PdNi3In2 (P-6m2)

The starting structure is that of NiIn (P6/mmm), with 1/3 of the In replaced by Pd in one ordered arrangement.

Method
Structure relaxed by PBEsol in the program GPAW. Relaxed separately: the machine-learned potential PET-OMat-S.

Computing times, on virtual CPUs of a shared server
Method | k-points | One run
PBEsol (GPAW) | 9×9×9 | 96 s on 6 CPUs
PET-OMat-S | n/a | under 1 s on 1 CPU
One run is the wall time to compute the 6-atom cell from scratch, at fixed geometry with those k-points, plus any analysis of its bands, orbitals and charges, which differs between methods.

The density of states is a broadened average over interpolated bands, and can be 20% or more from the value at the Fermi level itself. The properties listed below are for a state with no moment on Ni. The k-mesh alone can make changes of about 3% in the density of states, so its trend here is hardly resolved.

Structure
Hexagonal, P-6m2 (No. 187), with a = 5.044 Å, c = 4.305 Å
Ni 3j (0.3377, 0.1688, 0)
Pd 1f (2/3, 1/3, 1/2)
In 1b (0, 0, 1/2), 1c (1/3, 2/3, 0)

Properties
Formation energy (eV/atom): PBEsol gives −0.099, PET-OMat-S gives −0.112
Volume per atom (Å³): PBEsol gives 15.81, PET-OMat-S gives 16.57
Bulk modulus (GPa): PET-OMat-S gives 117
Density of states at E_F (states/eV per atom): PBEsol gives 0.86

It has no band gap in PBEsol, and the states at the Fermi level are mainly Ni d.

Stability
At 0 K, PET-OMat-S finds no imaginary vibration in a supercell of 48 atoms.